Computed properties of Cd2PbS2Te (Imm2)

Cd2PbS2Te was built from Cd2HgS2Te (Imm2; itself made from CdS by substitution) by replacing Hg by Pb.

Structure relaxed by HSE06 in our DFT code. Relaxed separately: r2SCAN (our DFT code), mBEEF (VASP) and TPSS (VASP).

Computing times, on virtual CPUs of a shared AMD EPYC server
Method | k-points | One run
HSE06 (our DFT code) | 5×5×5 | 92 s on 2 CPUs
r2SCAN (our DFT code) | 6×6×6 | 77 s on 1 CPU
mBEEF (VASP) | 6×6×6 | not given
TPSS (VASP) | 6×6×6 | not given
HISS (our DFT code) | 4×4×4 | 87 s on 2 CPUs
One run is the wall time to compute the 6-atom cell from scratch, at fixed geometry with those k-points, plus any analysis of its bands, orbitals and charges, which differs between methods. Semilocal runs correct the energies, forces and stresses of HSE06 (our DFT code) and HISS (our DFT code) for a coarse k-mesh, and a single run's time leaves them out.

The cell's proportions changed by 41% as it relaxed. Spin-orbit coupling is left out of the properties listed below, though the crystal holds Pb and Te. The formation energy's elemental references include the S8 molecule. mBEEF is a meta-GGA that was fitted to molecules, solids and adsorption together. mBEEF typically makes a semiconductor's gap 0.5 eV too narrow.

Property | HSE06 | r2SCAN | mBEEF | TPSS
Band gap (eV) | 1.70 | 1.31 | 1.71 | 1.06
Formation energy (eV/atom) | −0.578 | −0.620 | −0.559 | −0.449
Volume per atom (Å³) | 30.67 | 30.07 | 31.33 | 30.09
Harmonic-mean electron mass (m_e) | n/a | 0.373 | 0.494 | 0.362
Harmonic-mean hole mass (m_e) | n/a | 0.82 | 0.91 | 0.78
Highest TO phonon at Γ (cm⁻¹) | 283 | 290 | n/a | n/a

In HSE06 the gap is indirect. LDA in the program GPAW has no result, as it relaxes the crystal to another structure. Local-orbital LDA in the program SIESTA has no result, as it relaxes the crystal to another structure.

At 0 K, HSE06 finds no imaginary vibration at the zone centre.

The crystal is orthorhombic (Imm2). Its primitive cell in POSCAR format:
Cd2PbS2Te
1.0
0 -4.3032 0
-5.7554 0 0
-2.8777 2.1516 -7.4305
S Cd Te Pb
2 2 1 1
Direct
0.8154 0.9337 0.6307
0.1846 0.5644 0.3693
0.3192 0.6943 0.6384
0.6808 0.3327 0.3616
0.5 0.3007 0
0 0.9242 0

Cd has 3 S at 2.51 to 2.54 and 1 Te at 2.95 Å.